Relaxed structures: HfZrCN

The amount of Pb in HfZrCN was varied, by putting it in place of one Zr atom in cells of 64, 32 and 16 atoms. In each cell the atoms and the lattice relaxed.

Pb substituting for Zr in HfZrCN (R3m), 6.25% Pb, relaxed in PBEsol (VASP):
{"group": "R3m", "cell": {"a": 13.01, "c": 15.938}, "sites": [["C", "3a", 0, 0, 0.7522], ["C", "9b", 0.0001, 0.5001, 0.7516], ["C", "9b", 0.0833, 0.1665, 0.4184], ["C", "9b", 0.1723, 0.0861, 0.088], ["C", "18c", 0.0834, 0.4163, 0.418], ["Hf", "3a", 0, 0, 0.4995], ["Hf", "9b", 0.0842, 0.1684, 0.1675], ["Hf", "9b", 0.1669, 0.0835, 0.8323], ["Hf", "9b", 0.1669, 0.3338, 0.8325], ["Hf", "18c", 0.0002, 0.2499, 0.4993], ["N", "3a", 0, 0, 0.2481], ["N", "9b", 0.0897, 0.1794, 0.9097], ["N", "9b", 0.1665, 0.0832, 0.5814], ["N", "9b", 0.1669, 0.3338, 0.5816], ["N", "18c", 0.0006, 0.2503, 0.2485], ["Pb", "3a", 0, 0, 0.0038], ["Zr", "9b", 0, 0.5, 0.0008], ["Zr", "9b", 0.0832, 0.1664, 0.6676], ["Zr", "9b", 0.1664, 0.0832, 0.3345], ["Zr", "18c", 0.0004, 0.2519, 0.0007]]}

Pb substituting for Zr in HfZrCN (R3m), 12.5% Pb, relaxed in PBEsol (VASP):
{"group": "R3m", "cell": {"a": 6.525, "c": 32.049}, "sites": [["C", "3a", 0, 0, 0.2508], ["C", "3a", 0, 0, 0.751], ["C", "9b", 0.013, 0.5065, 0.7531], ["C", "9b", 0.1682, 0.3363, 0.5835], ["Hf", "3a", 0, 0, 0.1269], ["Hf", "3a", 0, 0, 0.6227], ["Hf", "9b", 0.0004, 0.5002, 0.6243], ["Hf", "9b", 0.1677, 0.3353, 0.4589], ["N", "3a", 0, 0, 0.4992], ["N", "3a", 0, 0, 0.9991], ["N", "9b", 0.1669, 0.3337, 0.8328], ["N", "9b", 0.1776, 0.3552, 0.3292], ["Pb", "3a", 0, 0, 0.3772], ["Zr", "3a", 0, 0, 0.8752], ["Zr", "9b", 0.0002, 0.5001, 0.8754], ["Zr", "9b", 0.0007, 0.5003, 0.3754]]}

Pb substituting for Zr in HfZrCN (R3m), 25% Pb, relaxed in PBEsol (VASP):
{"group": "R3m", "cell": {"a": 6.584, "c": 16.127}, "sites": [["C", "3a", 0, 0, 0.0024], ["C", "9b", 0.1718, 0.3436, 0.3378], ["Hf", "3a", 0, 0, 0.7492], ["Hf", "9b", 0.0016, 0.5008, 0.7504], ["N", "3a", 0, 0, 0.4986], ["N", "9b", 0.0251, 0.5126, 0.4933], ["Pb", "3a", 0, 0, 0.2536], ["Zr", "9b", 0.1675, 0.335, 0.5839]]}
